Relaxed structures from a DFT study of interstitial H in As2Te3 (C2/m)

They can include metastable forms and reference structures, such as a clean host or a free molecule. Learned potentials proposed many of the starting structures, and made any amorphous part.

A periodic cell (As40HTe60, atomic moments summing to 0.6 μB), relaxed in r2SCAN+rVV10:
101
Lattice="-14.6132 0 -0.0479 -6.4507 10.0542 -9.9761 -6.4507 -10.0542 -9.9761" pbc="T T T"
Te -14.833 -0.024 -19.656
As -17.357 -0.009 -18.563
Te -12.707 1.88 -17.15
Te -12.646 -2.035 -17.083
Te -19.973 0.005 -17.102
Te -16.433 -1.999 -16.616
Te -23.737 -0.003 -16.643
Te -16.45 2.007 -16.607
As -11.748 4.004 -15.869
As -18.875 -1.995 -15.588
As -11.568 -0.059 -15.581
As -18.895 2.018 -15.591
As -11.532 -4.005 -15.548
H -11.475 3.22 -14.54
As -15.085 -4.015 -14.368
As -22.369 -2.015 -14.36
As -15.084 0.005 -14.38
As -22.426 2.017 -14.381
As -15.122 4.023 -14.401
Te -17.535 -4.001 -13.354
Te -17.531 0.004 -13.358
Te -17.561 4.023 -13.356
Te -10.227 -6.011 -13.319
Te -10.21 -2.005 -13.319
Te -10.282 6.006 -13.334
Te -10.199 1.917 -13.207
Te -14.025 -6.025 -12.85
Te -21.306 -4.034 -12.859
Te -13.988 -1.999 -12.871
Te -21.294 -0.008 -12.859
Te -14.018 2.022 -12.872
Te -21.351 4.044 -12.898
Te -14.036 6.036 -12.894
As -9.346 -8.085 -11.404
As -16.655 -6.019 -11.404
As -9.321 -4.041 -11.378
As -16.609 -2.003 -11.421
As -16.629 2.028 -11.428
As -9.335 4.052 -11.385
As -16.626 6.039 -11.432
As -9.366 8.013 -11.424
As -9.288 0.02 -11.338
Te -19.198 -6.042 -10.359
Te -19.145 -1.978 -10.381
Te -19.16 2.04 -10.354
Te -11.881 -8.046 -10.318
Te -11.859 -4.016 -10.308
Te -11.848 0.019 -10.305
Te -11.87 4.027 -10.302
Te -19.167 6.041 -10.344
Te -11.89 8.035 -10.314
Te -15.679 -8.039 -9.679
Te -15.655 0.024 -9.673
Te -15.655 4.043 -9.689
Te -8.366 6.052 -9.66
Te -15.661 8.053 -9.695
Te -8.371 -6.055 -9.642
Te -15.716 -4.015 -9.649
Te -8.325 -2.01 -9.623
Te -8.347 2.042 -9.631
As -18.2 -8.069 -8.625
As -10.903 -6.044 -8.581
As -18.287 -3.98 -8.631
As -10.88 -2.005 -8.565
As -18.176 0.048 -8.616
As -10.89 2.036 -8.568
As -18.185 4.058 -8.612
As -10.899 6.049 -8.572
As -18.185 8.045 -8.613
Te -6.447 -3.626 -7.436
Te -6.232 0.149 -7.161
Te -13.541 -6.032 -7.126
Te -13.516 -1.993 -7.138
Te -13.505 2.03 -7.124
Te -6.193 4.077 -7.103
Te -13.506 6.047 -7.125
Te -17.378 -2.003 -6.665
Te -17.284 2.035 -6.654
Te -17.26 6.046 -6.666
Te -17.377 -6.065 -6.633
Te -10.008 -4.023 -6.609
Te -9.984 0.011 -6.616
Te -9.977 4.045 -6.626
As -5.28 -1.93 -5.739
As -12.465 -4.017 -5.618
As -12.433 0.012 -5.608
As -5.127 2.074 -5.603
As -12.422 4.036 -5.608
As -16.011 -4.032 -4.443
As -8.684 -2.002 -4.427
As -16.01 -0.012 -4.45
As -8.668 2.026 -4.403
As -15.946 4.018 -4.409
Te -11.12 -2.005 -3.378
Te -3.83 -0.007 -3.36
Te -11.113 2.023 -3.382
Te -14.923 -2.03 -2.943
Te -7.59 0.005 -2.903
Te -14.899 1.975 -2.925
As -10.193 -0.002 -1.459
Te -12.726 -0.02 -0.379

A periodic cell (As20HTe30, charge +1), relaxed in r2SCAN+rVV10:
51
Lattice="-0.8559 0 9.9521 7.3066 -10.0542 0.0239 7.3066 10.0542 0.0239" pbc="T T T"
Te 5.399 -6.064 0.394
Te 5.36 -2.017 0.372
Te 12.688 -0.004 0.408
Te 5.392 2.051 0.368
Te 5.396 6.065 0.391
As 2.742 -2.046 1.159
As 2.832 2.096 1.281
As 10.183 3.963 1.441
As 10.194 -3.981 1.48
As 10.162 -0.013 1.452
Te 7.437 -8.049 2.734
Te 7.445 4.034 2.735
Te 7.392 8.055 2.719
Te 7.449 -4.028 2.768
Te 7.431 -0.005 2.766
Te 3.627 -3.984 3.408
Te 10.938 -2.01 3.43
Te 10.923 2.04 3.428
Te 3.627 3.979 3.384
Te 3.667 0.014 3.489
H 3.693 -1.747 3.555
As 8.457 -6.043 4.239
As 8.443 -2.01 4.246
As 1.088 -0.008 4.181
As 8.431 2.016 4.233
As 8.434 6.058 4.208
As 5.309 -6.036 5.78
As 12.578 0 5.806
As 5.334 2.018 5.802
As 5.277 6.057 5.765
As 5.396 -2.01 5.874
Te 10.108 -4.022 6.615
Te 2.896 -2.015 6.63
Te 10.096 0.012 6.616
Te 2.849 2.02 6.621
Te 10.139 4.03 6.638
Te 6.282 -8.054 7.273
Te 6.325 -4.063 7.342
Te 6.279 4.057 7.286
Te 6.279 8.052 7.26
Te 6.337 0.032 7.354
As 3.633 -4.062 8.544
As 3.606 4.062 8.538
As 10.898 -2.002 8.611
As 3.639 0.018 8.554
As 10.895 2.007 8.592
Te 1.059 0.013 9.502
Te 8.359 -6.006 9.617
Te 8.36 2.009 9.649
Te 8.36 6.001 9.552
Te 8.368 -2.01 9.666

A periodic cell (As40HTe60, charge +1), relaxed in r2SCAN+rVV10:
101
Lattice="-14.6132 0 -0.0479 -6.4507 10.0542 -9.9761 -6.4507 -10.0542 -9.9761" pbc="T T T"
Te -14.834 -0.004 -19.661
As -17.365 0.001 -18.594
Te -12.693 -1.994 -17.115
Te -19.994 0 -17.145
Te -12.672 1.999 -17.108
Te -16.458 -1.994 -16.62
Te -23.73 0.046 -16.608
Te -16.456 1.999 -16.617
H -23.678 -1.73 -16.52
As -11.572 -3.984 -15.606
As -18.915 -1.994 -15.627
As -11.628 0 -15.611
As -18.915 2.003 -15.625
As -11.558 4.004 -15.588
As -15.108 -3.986 -14.413
As -15.115 -0.005 -14.399
As -15.115 3.991 -14.428
As -22.356 1.991 -14.317
As -22.28 -2.014 -14.231
Te -17.544 -3.987 -13.364
Te -17.551 3.999 -13.375
Te -10.259 6.011 -13.359
Te -10.243 -5.998 -13.332
Te -10.169 -1.997 -13.293
Te -17.55 -0.001 -13.346
Te -10.21 1.995 -13.302
Te -14.033 -6.008 -12.902
Te -14.008 -1.996 -12.887
Te -14.021 2.002 -12.892
Te -21.326 4.04 -12.868
Te -14.04 6.02 -12.915
Te -21.292 -4.055 -12.8
Te -21.272 0.017 -12.755
As -16.588 -5.983 -11.475
As -16.582 5.996 -11.502
As -9.337 -8.028 -11.41
As -9.324 -4.012 -11.355
As -16.602 -1.993 -11.425
As -16.6 1.99 -11.434
As -9.327 4.011 -11.386
As -9.338 8.038 -11.412
As -9.317 -0.001 -11.347
Te -19.16 -5.999 -10.383
Te -19.177 6.007 -10.439
Te -11.879 -8.036 -10.333
Te -11.86 -4.01 -10.305
Te -19.139 -2.012 -10.32
Te -11.853 0.002 -10.3
Te -19.143 2.02 -10.332
Te -11.867 4.022 -10.321
Te -11.883 8.048 -10.339
Te -15.699 8.061 -9.76
Te -15.673 -8.035 -9.748
Te -15.632 -4.014 -9.696
Te -15.636 0.012 -9.682
Te -15.641 4.036 -9.715
Te -8.37 6.063 -9.666
Te -8.363 -6.055 -9.648
Te -8.346 -2.013 -9.619
Te -8.352 2.043 -9.631
As -18.313 8.025 -8.889
As -18.245 -7.979 -8.784
As -10.909 -6.042 -8.586
As -18.155 -4.004 -8.588
As -10.895 -2.006 -8.565
As -18.175 0.012 -8.599
As -10.9 2.036 -8.578
As -18.173 4.016 -8.635
As -10.908 6.054 -8.6
Te -13.528 6.05 -7.158
Te -13.52 -6.03 -7.144
Te -6.173 -4.031 -7.106
Te -13.494 -2.001 -7.122
Te -6.169 0.019 -7.097
Te -13.503 2.025 -7.128
Te -6.188 4.054 -7.115
Te -17.278 -6.101 -6.688
Te -17.261 -2.016 -6.671
Te -17.265 2.059 -6.677
Te -17.279 6.087 -6.675
Te -9.975 -4.034 -6.643
Te -9.963 0.015 -6.641
Te -9.987 4.052 -6.648
As -12.422 -4.023 -5.619
As -5.089 -2.007 -5.583
As -12.406 0.016 -5.606
As -5.095 2.043 -5.591
As -12.438 4.05 -5.636
As -15.982 -4.042 -4.454
As -8.658 -2.014 -4.484
As -8.661 2.036 -4.468
As -15.965 0.007 -4.442
As -15.968 4.056 -4.428
Te -11.091 -2.013 -3.445
Te -3.804 0.015 -3.396
Te -11.097 2.047 -3.428
Te -14.899 -2.02 -2.946
Te -7.59 0.01 -2.945
Te -14.895 2.022 -2.935
As -10.148 0.02 -1.544
Te -12.747 0.013 -0.518

A periodic cell (As40HTe60, charge +1), relaxed in r2SCAN+rVV10:
101
Lattice="-14.6132 0 -0.0479 -6.4507 10.0542 -9.9761 -6.4507 -10.0542 -9.9761" pbc="T T T"
Te -14.812 -0.017 -19.637
As -17.329 -0.045 -18.565
Te -12.679 -2.028 -17.059
Te -19.982 -0.119 -17.131
Te -12.679 2.01 -17.057
Te -16.434 -2.045 -16.603
Te -23.777 -0.014 -16.627
Te -16.463 1.969 -16.606
As -11.586 -4.032 -15.556
As -18.894 -2.071 -15.615
As -18.92 1.849 -15.62
As -11.594 -0.022 -15.541
As -11.606 4.033 -15.54
As -22.456 -2.027 -14.416
As -15.123 -0.02 -14.378
As -22.457 1.992 -14.427
As -15.139 4.008 -14.396
As -15.092 -4.033 -14.35
Te -17.574 3.999 -13.354
Te -10.241 6.036 -13.357
Te -10.261 -6.044 -13.329
Te -17.538 -4.026 -13.325
Te -10.283 -2.024 -13.339
Te -17.563 -0.026 -13.343
Te -10.28 2.005 -13.339
Te -21.362 -4.023 -12.892
Te -14.03 -2.014 -12.852
Te -21.37 -0.012 -12.914
Te -14.045 1.998 -12.882
Te -21.346 4 -12.919
Te -14.053 6.033 -12.909
Te -14.025 -6.049 -12.83
As -9.332 -8.052 -11.403
As -16.674 -5.974 -11.412
As -9.366 -4.025 -11.373
As -16.634 -2.008 -11.39
As -9.352 -0.006 -11.404
As -16.652 1.985 -11.425
As -9.333 4.014 -11.425
As -16.666 5.961 -11.402
As -9.333 8.031 -11.397
Te -11.87 -8.077 -10.323
Te -19.207 -6.016 -10.324
Te -11.898 -4.018 -10.276
Te -19.182 -2.01 -10.327
Te -11.885 0.003 -10.303
Te -19.19 1.992 -10.335
Te -11.872 4.031 -10.344
Te -19.201 6.01 -10.335
Te -11.859 8.031 -10.335
Te -8.38 -2.009 -9.666
Te -15.668 0.001 -9.662
Te -8.369 2.012 -9.688
Te -15.697 4.029 -9.704
Te -8.363 6.016 -9.676
Te -15.697 8.034 -9.676
Te -15.712 -8.053 -9.648
Te -8.41 -6.036 -9.631
Te -15.681 -4.025 -9.648
As -18.288 -8.019 -8.55
As -10.949 -6.069 -8.58
As -18.236 -4 -8.586
As -10.908 -1.97 -8.563
As -18.212 0 -8.592
As -10.894 2.039 -8.609
As -18.249 3.998 -8.592
As -10.887 6.011 -8.598
As -18.234 8.025 -8.595
Te -13.686 -6.375 -7.253
Te -13.518 2.08 -7.155
Te -13.526 6.019 -7.161
Te -6.22 -4.007 -7.093
Te -6.204 0.003 -7.1
Te -6.211 4.004 -7.098
Te -13.464 -1.908 -6.993
Te -17.295 -2.013 -6.663
Te -9.956 0.055 -6.658
Te -17.293 2.009 -6.668
Te -17.311 6.02 -6.657
Te -17.332 -6.045 -6.649
Te -9.955 -3.991 -6.601
Te -9.981 4.032 -6.649
H -13.267 -5.18 -6.082
As -5.126 -2.003 -5.588
As -12.39 0.168 -5.607
As -5.119 2.007 -5.582
As -12.432 4.049 -5.636
As -12.185 -3.587 -5.283
As -8.644 -2.01 -4.45
As -15.956 -4.023 -4.433
As -15.946 0.003 -4.429
As -8.666 2.017 -4.385
As -15.982 4.025 -4.422
Te -11.143 -1.913 -3.446
Te -3.779 0.002 -3.363
Te -11.109 2.039 -3.372
Te -14.862 -2.022 -2.927
Te -7.591 -0.022 -2.909
Te -14.882 2.012 -2.916
As -10.175 0.096 -1.314
Te -12.745 0.003 -0.339

A periodic cell (As20HTe30, charge +1), relaxed in r2SCAN+rVV10:
51
Lattice="-0.8559 0 9.9521 7.3066 -10.0542 0.0239 7.3066 10.0542 0.0239" pbc="T T T"
Te 5.422 1.937 0.291
Te 5.358 -6.069 0.373
Te 5.376 -2.085 0.359
Te 12.711 0.037 0.422
Te 5.453 6.022 0.355
As 10.219 -3.912 1.363
As 2.88 -2.081 1.405
As 2.933 1.936 1.379
As 10.12 3.987 1.393
As 10.203 0.037 1.478
Te 7.432 3.957 2.739
Te 7.569 -8.038 2.827
Te 7.579 -4.089 2.817
Te 7.499 -0.08 2.783
Te 7.471 8.043 2.753
Te 3.591 -4.086 3.357
Te 11.037 -2.003 3.406
Te 3.703 -0.077 3.362
Te 10.945 1.987 3.419
Te 3.831 4.026 3.486
As 1.24 -0.048 4.249
As 8.471 1.979 4.244
As 8.426 6.007 4.218
As 8.577 -6.052 4.309
As 8.573 -2.054 4.286
As 4.885 2.37 5.368
As 5.21 -2.157 5.683
As 5.22 6.157 5.743
As 5.245 -6.092 5.758
As 12.643 0.023 5.81
Te 2.747 -2.088 6.579
Te 10.156 -0.037 6.628
Te 2.633 2.038 6.628
Te 10.066 3.965 6.599
Te 10.066 -3.998 6.671
Te 6.337 -0.102 6.988
Te 6.194 4.036 7.021
Te 6.247 -4.082 7.219
Te 6.263 -8.03 7.311
Te 6.313 8.08 7.292
As 3.51 0.03 8.448
H 6.199 -0.832 8.508
As 3.58 -4.063 8.584
As 10.966 -1.938 8.601
As 10.861 2.009 8.598
As 3.618 4.066 8.59
Te 1.078 -0.004 9.609
Te 8.33 1.941 9.61
Te 8.345 5.975 9.607
Te 8.415 -6.037 9.675
Te 8.428 -2.029 9.651

A periodic cell (As40HTe60, charge +1), relaxed in r2SCAN+rVV10:
101
Lattice="-14.6132 0 -0.0479 -6.4507 10.0542 -9.9761 -6.4507 -10.0542 -9.9761" pbc="T T T"
Te -14.805 0.023 -19.628
As -17.332 0.007 -18.543
Te -12.653 -2.013 -17.111
Te -19.948 -0.007 -17.071
Te -12.64 2.028 -17.08
Te -23.743 -0.022 -16.667
Te -16.39 -2.009 -16.626
Te -16.42 2.02 -16.608
As -11.584 -4.033 -15.611
As -18.822 -2.018 -15.583
As -11.567 -0.005 -15.588
As -18.863 2.024 -15.591
As -11.597 4.035 -15.556
As -22.656 2.361 -14.683
As -22.416 -2.123 -14.464
As -15.059 -4.033 -14.405
As -15.058 0.013 -14.42
As -15.101 4.029 -14.391
Te -10.236 -6.041 -13.363
Te -17.494 -4.029 -13.379
Te -10.235 -2.038 -13.383
Te -17.49 -0.019 -13.383
Te -10.324 2.055 -13.371
Te -17.55 4.028 -13.375
Te -10.275 6.099 -13.337
Te -21.185 -0.078 -13.129
Te -21.385 4.103 -13.013
Te -13.985 -6.046 -12.895
Te -21.316 -4.06 -12.912
Te -13.982 -2.009 -12.896
Te -14.008 2.033 -12.885
Te -14.026 6.043 -12.887
H -21.341 -0.753 -11.583
As -16.541 -1.99 -11.463
As -9.335 -8.036 -11.401
As -16.595 -6.042 -11.433
As -9.326 -4.025 -11.396
As -9.422 0.037 -11.44
As -16.618 2.025 -11.449
As -9.328 4.078 -11.413
As -16.635 6.037 -11.442
As -9.34 8.084 -11.395
Te -19.135 -6.024 -10.363
Te -19.106 -2.035 -10.374
Te -19.174 1.986 -10.4
Te -19.186 6.037 -10.387
Te -11.859 -8.046 -10.315
Te -11.855 -4.023 -10.323
Te -11.854 0.017 -10.346
Te -11.865 4.05 -10.308
Te -11.868 8.067 -10.308
Te -15.639 -8.062 -9.694
Te -8.361 -6.026 -9.665
Te -15.615 -4.016 -9.707
Te -8.367 -2.01 -9.673
Te -15.63 0.03 -9.709
Te -8.361 2.036 -9.718
Te -15.674 4.027 -9.707
Te -8.355 6.048 -9.69
Te -15.659 8.031 -9.699
As -18.179 -3.923 -8.716
As -18.228 4.024 -8.654
As -18.187 -8.091 -8.646
As -10.892 -6.033 -8.6
As -10.887 -2.021 -8.567
As -18.172 0.053 -8.62
As -10.871 2.06 -8.58
As -10.893 6.058 -8.59
As -18.203 8.026 -8.627
Te -6.193 -0.002 -7.156
Te -6.219 4.017 -7.152
Te -13.522 -6.043 -7.125
Te -6.17 -4.023 -7.115
Te -13.499 -1.997 -7.136
Te -13.483 2.022 -7.138
Te -13.481 6.043 -7.121
Te -9.998 -4.006 -6.65
Te -17.27 -1.974 -6.684
Te -9.959 0.006 -6.655
Te -17.305 2.023 -6.714
Te -9.956 4.025 -6.662
Te -17.307 6.001 -6.718
Te -17.239 -5.985 -6.574
As -12.44 -4.015 -5.622
As -5.099 -1.992 -5.621
As -12.398 0.016 -5.627
As -5.132 2.019 -5.636
As -12.395 4.027 -5.623
As -15.995 -3.884 -4.444
As -8.662 -2.008 -4.432
As -15.949 0.044 -4.422
As -8.635 2.007 -4.429
As -15.94 4 -4.418
Te -11.102 -1.998 -3.396
Te -3.79 0.031 -3.37
Te -11.071 2.016 -3.398
Te -14.878 -1.94 -2.906
Te -7.566 -0.011 -2.917
Te -14.862 2.024 -2.897
As -10.146 -0.01 -1.465
Te -12.701 0.024 -0.37

A periodic cell (As20HTe30, charge -1), relaxed in r2SCAN+rVV10:
51
Lattice="-0.8559 0 9.9521 7.3066 -10.0542 0.0239 7.3066 10.0542 0.0239" pbc="T T T"
Te 12.73 -0.013 0.247
Te 5.433 -6.022 0.31
Te 5.432 -1.976 0.275
Te 5.428 1.954 0.276
Te 5.435 5.987 0.312
As 10.201 -4.051 1.323
As 10.2 4.027 1.326
As 2.924 -2.006 1.364
As 10.276 -0.02 1.389
As 2.922 1.975 1.365
Te 7.613 -8.032 2.753
Te 7.617 8 2.758
Te 7.602 -3.959 2.924
Te 7.606 3.934 2.919
Te 7.687 -0.017 2.981
Te 3.8 -0.016 3.3
Te 3.808 -4.015 3.383
Te 11.27 -2.009 3.401
Te 11.274 1.977 3.399
Te 3.796 3.983 3.381
As 1.351 -0.013 4.199
As 8.631 -6.041 4.274
As 8.643 6.01 4.28
As 8.826 -1.999 4.41
As 8.829 1.969 4.41
H 13.626 -0.012 4.57
As 12.281 -0.017 5.358
As 5.043 -6.042 5.621
As 4.905 -2.069 5.59
As 4.904 2.041 5.598
As 5.047 6.009 5.623
Te 9.912 -4.054 6.641
Te 9.91 4.028 6.639
Te 2.503 -2.034 6.665
Te 2.498 2.007 6.659
Te 9.463 -0.02 6.91
Te 6.065 -8.103 6.986
Te 6.079 8.064 6.981
Te 6.124 -3.982 7.076
Te 5.936 -0.018 7.061
Te 6.128 3.959 7.086
As 10.833 -1.918 8.394
As 3.478 -0.009 8.425
As 10.82 1.887 8.391
As 3.676 -4.033 8.634
As 3.672 4.004 8.626
Te 8.393 -6.02 9.668
Te 8.376 -2.043 9.705
Te 0.962 -0.015 9.685
Te 8.375 2.014 9.718
Te 8.393 5.99 9.662

A periodic cell (As40HTe60, charge -1), relaxed in r2SCAN+rVV10:
101
Lattice="-14.6132 0 -0.0479 -6.4507 10.0542 -9.9761 -6.4507 -10.0542 -9.9761" pbc="T T T"
Te -14.817 0.001 -19.653
As -17.354 0 -18.567
Te -12.619 -2.051 -17.186
Te -12.619 2.053 -17.187
Te -19.93 0.003 -17.031
Te -23.729 0.003 -16.666
Te -16.382 -2.005 -16.602
Te -16.379 2.008 -16.6
As -11.605 0.001 -15.664
As -11.584 -4.033 -15.608
As -11.589 4.037 -15.613
As -18.807 -1.996 -15.536
As -18.803 1.998 -15.53
H -13.792 0.002 -15.375
As -15.155 0.002 -14.589
As -22.564 -2.023 -14.466
As -22.565 2.024 -14.465
As -15.181 -4.029 -14.439
As -15.184 4.032 -14.443
Te -10.29 -6.051 -13.358
Te -17.614 -4.053 -13.39
Te -10.378 -2.018 -13.358
Te -10.38 2.022 -13.357
Te -17.614 4.057 -13.389
Te -10.289 6.054 -13.357
Te -17.975 0.001 -13.202
Te -14.131 -1.991 -12.97
Te -14.132 1.993 -12.971
Te -14.045 -6.027 -12.91
Te -21.409 -4.006 -12.94
Te -21.533 0.002 -12.905
Te -21.409 4.009 -12.939
Te -14.045 6.031 -12.911
As -16.752 -1.931 -11.57
As -16.754 1.929 -11.575
As -9.421 0.002 -11.477
As -9.347 -8.041 -11.408
As -16.61 -6.018 -11.4
As -9.381 -4.014 -11.425
As -9.382 4.015 -11.425
As -16.607 6.024 -11.398
As -9.347 8.042 -11.412
Te -19.17 -6.035 -10.354
Te -11.877 -8.058 -10.313
Te -11.924 -4.051 -10.325
Te -19.25 -2.049 -10.324
Te -12.005 0.004 -10.311
Te -19.25 2.054 -10.321
Te -11.925 4.055 -10.325
Te -19.168 6.042 -10.349
Te -11.878 8.061 -10.312
Te -15.746 0.001 -9.783
Te -15.635 -8.036 -9.722
Te -8.388 -5.996 -9.694
Te -15.685 -3.998 -9.72
Te -8.436 -1.981 -9.709
Te -8.436 1.983 -9.709
Te -15.683 4.004 -9.721
Te -8.388 5.999 -9.694
Te -15.635 8.042 -9.721
As -18.254 0.001 -8.668
As -18.179 -8.027 -8.63
As -10.926 -5.993 -8.602
As -18.207 -3.985 -8.647
As -10.973 -1.965 -8.616
As -10.972 1.971 -8.614
As -18.205 3.989 -8.645
As -10.925 5.996 -8.602
As -18.179 8.031 -8.627
Te -13.519 -6.049 -7.096
Te -6.232 -4.002 -7.138
Te -13.577 -1.999 -7.121
Te -6.262 0.001 -7.112
Te -13.577 2.007 -7.123
Te -6.231 4.007 -7.13
Te -13.521 6.054 -7.099
Te -17.293 -6.018 -6.651
Te -10.026 -3.992 -6.662
Te -17.315 -1.992 -6.69
Te -10.049 0.002 -6.691
Te -17.315 1.992 -6.688
Te -10.026 3.995 -6.662
Te -17.29 6.023 -6.648
As -12.465 -4.013 -5.629
As -5.152 -2.002 -5.63
As -12.476 0.004 -5.617
As -5.151 2.004 -5.626
As -12.465 4.017 -5.629
As -16.015 -4.014 -4.464
As -16.016 4.015 -4.464
As -8.674 -2.01 -4.413
As -15.976 0.001 -4.432
As -8.675 2.016 -4.414
Te -11.115 -1.994 -3.398
Te -3.806 0.001 -3.364
Te -11.116 2.001 -3.398
Te -14.904 -2.017 -2.933
Te -7.575 0.004 -2.922
Te -14.905 2.018 -2.933
As -10.177 0.002 -1.466
Te -12.711 0.001 -0.366

A periodic cell (As20HTe30, charge -1), relaxed in r2SCAN+rVV10:
51
Lattice="-0.8559 0 9.9521 7.3066 -10.0542 0.0239 7.3066 10.0542 0.0239" pbc="T T T"
Te 5.457 -5.997 0.317
Te 5.49 -1.947 0.402
Te 12.685 -0.036 0.391
Te 5.385 2.091 0.512
Te 5.33 6.062 0.527
As 2.952 -1.965 1.408
As 10.159 -0.033 1.442
As 2.823 2.024 1.427
As 10.271 4.033 1.423
As 9.932 -4.046 1.581
Te 7.281 -8.134 2.415
Te 7.298 -3.812 2.633
Te 7.474 7.955 2.664
Te 7.455 0.169 2.773
Te 7.55 4.076 2.82
Te 3.742 -3.929 3.396
Te 3.504 0.085 3.449
Te 11.051 2.041 3.417
Te 10.808 -2.014 3.451
Te 3.354 4 3.518
As 0.959 0.042 4.03
As 8.281 -1.945 4.183
As 8.182 -6.466 4.258
As 8.579 2.077 4.29
As 8.578 6.067 4.267
H 1.253 2.273 4.978
As 5.26 -6.035 5.707
As 5.366 -1.946 5.809
As 12.613 -0.018 5.811
As 5.477 2.096 5.926
As 5.377 6.034 5.87
Te 10.18 -4.03 6.633
Te 2.878 -1.887 6.617
Te 10.129 -0.013 6.617
Te 10.112 4.078 6.636
Te 3.023 2.026 6.727
Te 6.275 -8.042 7.241
Te 6.323 -4.019 7.195
Te 6.343 8.07 7.316
Te 6.419 0.022 7.355
Te 6.407 4.109 7.436
As 3.631 -3.954 8.534
As 10.89 -2.113 8.65
As 3.687 0.052 8.635
As 10.905 1.966 8.583
As 3.619 4.086 8.708
Te 8.341 -6.013 9.613
Te 8.378 -1.991 9.64
Te 1.117 0.05 9.551
Te 8.4 2.065 9.663
Te 8.451 6.083 9.66

A periodic cell (As40HTe60, charge -1), relaxed in r2SCAN+rVV10:
101
Lattice="-14.6132 0 -0.0479 -6.4507 10.0542 -9.9761 -6.4507 -10.0542 -9.9761" pbc="T T T"
Te -14.776 -0.008 -19.605
As -17.319 0.009 -18.544
Te -12.632 -2 -17.066
Te -19.936 0.111 -17.102
Te -12.607 2.021 -17.067
Te -16.505 -2.055 -16.61
Te -23.71 -0.009 -16.619
Te -16.391 2.023 -16.603
As -18.999 -1.988 -15.672
As -11.573 -4.019 -15.573
As -18.838 2.068 -15.582
As -11.556 4.047 -15.564
As -11.53 0.011 -15.543
As -15.125 -4.071 -14.361
As -22.397 -2.022 -14.401
As -15.163 -0.028 -14.412
As -22.404 2.026 -14.376
As -15.124 4.026 -14.377
Te -17.58 -0.023 -13.366
Te -17.557 4.06 -13.365
Te -10.208 -6.045 -13.315
Te -17.556 -4.122 -13.341
Te -10.221 -2.021 -13.324
Te -10.241 2.017 -13.341
Te -10.211 6.06 -13.307
Te -21.308 -4.04 -12.909
Te -14.067 -2.053 -12.9
Te -21.326 0.001 -12.891
Te -14.051 1.981 -12.891
Te -14.024 6.041 -12.856
Te -13.974 -6.017 -12.807
Te -21.32 4.022 -12.849
As -16.691 -2.098 -11.483
As -9.283 -8.072 -11.397
As -9.279 -4.041 -11.4
As -9.338 0.001 -11.424
As -16.652 1.975 -11.434
As -16.652 6.076 -11.411
As -16.563 -6.076 -11.345
As -9.346 4.079 -11.328
As -9.299 8.002 -11.329
Te -11.875 -0.048 -10.396
Te -11.917 4.046 -10.355
Te -11.81 -8.021 -10.3
Te -19.121 -6.046 -10.303
Te -11.825 -4.044 -10.321
Te -19.193 -2.044 -10.337
Te -19.191 2.011 -10.332
Te -19.175 6.06 -10.329
Te -11.842 8.089 -10.346
Te -15.712 -0.038 -9.754
Te -8.314 -6.025 -9.659
Te -15.643 -3.963 -9.663
Te -8.35 -1.986 -9.674
Te -15.694 4.022 -9.709
Te -15.591 -8.035 -9.579
Te -8.403 2.025 -9.636
Te -8.404 6.018 -9.596
Te -15.619 7.983 -9.64
As -18.16 -8.026 -8.563
As -10.842 -6.001 -8.589
As -18.169 -4.005 -8.596
As -10.881 -1.988 -8.624
As -18.218 -0.008 -8.624
As -10.934 2.007 -8.627
As -18.216 4.026 -8.611
As -18.162 8.058 -8.597
As -11.116 6.032 -8.519
Te -13.699 1.865 -7.486
Te -13.636 6.308 -7.326
Te -13.541 -2.114 -7.225
Te -13.464 -5.99 -7.108
Te -6.19 -4.01 -7.104
Te -6.224 0.01 -7.09
Te -6.228 4.026 -7.08
Te -17.293 -1.989 -6.66
Te -10.115 0.036 -6.664
Te -17.304 2.006 -6.667
Te -17.273 -6.007 -6.638
Te -9.944 -3.975 -6.628
Te -10.265 3.95 -6.616
Te -17.29 6.014 -6.649
As -12.635 -0.024 -5.856
As -12.743 3.618 -5.74
As -12.38 -4.004 -5.603
As -5.122 -1.988 -5.604
As -5.121 2.016 -5.588
H -12.278 2.323 -5.025
As -15.926 -4.021 -4.377
As -8.616 -2.002 -4.353
As -15.918 -0.024 -4.412
As -15.949 4.007 -4.445
As -8.587 1.986 -4.259
Te -11.061 -1.921 -3.356
Te -3.741 0 -3.342
Te -10.945 1.954 -3.122
Te -14.827 -2.013 -2.901
Te -14.842 2 -2.928
Te -7.48 -0.042 -2.805
As -10.082 -0.005 -1.346
Te -12.659 0.028 -0.341

A periodic cell (As20HTe30, charge -1), relaxed in r2SCAN+rVV10:
51
Lattice="-0.8559 0 9.9521 7.3066 -10.0542 0.0239 7.3066 10.0542 0.0239" pbc="T T T"
Te 5.442 6.027 0.306
Te 12.665 0.072 0.375
Te 5.468 1.973 0.377
Te 5.301 -6.031 0.504
Te 5.36 -2.06 0.479
As 10.25 -4.003 1.397
As 2.804 -1.992 1.404
As 10.141 0.059 1.425
As 2.935 2.002 1.376
As 9.907 4.07 1.557
Te 7.259 8.174 2.393
Te 7.443 -7.92 2.625
Te 7.272 3.833 2.623
Te 7.418 -0.142 2.728
Te 7.514 -4.054 2.77
Te 11.004 -2.017 3.4
Te 3.487 -0.055 3.426
Te 10.777 2.039 3.439
Te 3.71 3.964 3.375
Te 3.319 -3.97 3.489
As 0.939 0 4
As 8.539 -6.042 4.226
As 8.522 -2.054 4.242
As 8.248 1.958 4.161
As 8.149 6.5 4.235
H 1.226 -2.226 4.935
As 5.258 6.064 5.703
As 5.355 -6.009 5.84
As 12.603 0.052 5.794
As 5.335 1.978 5.782
As 5.434 -2.074 5.891
Te 10.107 -4.044 6.622
Te 10.118 0.035 6.599
Te 2.853 1.93 6.598
Te 10.157 4.056 6.598
Te 2.982 -2.005 6.704
Te 6.316 4.044 7.176
Te 6.272 8.076 7.224
Te 6.329 -8.035 7.297
Te 6.386 -0.007 7.313
Te 6.376 -4.08 7.405
As 3.617 3.997 8.51
As 10.895 -1.94 8.563
As 3.666 -0.019 8.605
As 10.862 2.138 8.626
As 3.585 -4.059 8.675
Te 1.1 -0.016 9.528
Te 8.434 -6.052 9.626
Te 8.386 -2.038 9.63
Te 8.349 2.01 9.614
Te 8.312 6.038 9.595
